Crystal record: InGa6As7 (R3)

This crystal was derived from InGa6P7 (R3; itself made from GaP by substitution) by replacing P by As.

How was it computed?
We optimised the atoms and lattice with plane-wave HSE06, keeping the symmetry. We then ran r2SCAN+SOC on the result. For comparison we relaxed it with r2SCAN.

Computing times, on virtual CPUs of a shared AMD EPYC server
Method | k-points | One run
HSE06 | 4×4×4 | 87 s on 6 CPUs
r2SCAN | 4×4×4 | 2.2 min on 1 CPU
r2SCAN+SOC | 4×4×4 | 2.1 min on 2 CPUs
HISS | 3×3×3 | 2.1 min on 2 CPUs
One run is the wall time to compute the 14-atom cell from scratch, at fixed geometry with those k-points, plus any analysis of its bands, orbitals and charges, which differs between methods. Semilocal runs correct the energies, forces and stresses of HISS for a coarse k-mesh, and a single run's time leaves them out.

Where are the atoms?
The crystal is trigonal (R3). Its primitive cell in extended XYZ format, in Å:
14
Lattice="5.3701 3.1004 3.3156 -5.3701 3.1004 3.3156 0 -6.2009 3.3156" pbc="T T T"
As 3.744 -1.254 4.681
As -2.958 -2.616 4.681
As 0.785 -3.984 4.599
As -0.787 3.87 4.681
As 3.058 2.672 4.599
As -3.843 1.312 4.599
As 0 0 4.491
Ga -1.524 -4.416 3.824
Ga -3.062 3.528 3.824
Ga 0.781 2.205 3.753
Ga 4.587 0.888 3.824
Ga -2.3 -0.426 3.753
Ga 1.519 -1.779 3.753
In 0 0 7.11

What does the calculation predict?
Property | HSE06 | r2SCAN | r2SCAN+SOC
Band gap (eV) | 1.10 | 0.79 | 0.63
Formation energy (eV/atom) | −0.443 | −0.442 | n/a
Volume per atom (Å³) | 23.66 | 23.49 | n/a
Harmonic-mean electron mass (m_e) | 0.052 | 0.044 | n/a
Harmonic-mean hole mass (m_e) | 0.12 | 0.11 | n/a

In HSE06 the gap is direct. PBEsol in a DFT program disagrees on the band gap, giving 0.27 eV. The hybrid HISS in a DFT program disagrees on the band gap, giving 1.46 eV.

What has been measured?
The measured band gap is 1.295 eV at 0 K (Chen et al., 1993; on samples of about this composition whose sites are disordered), while HSE06 gives 1.10 eV.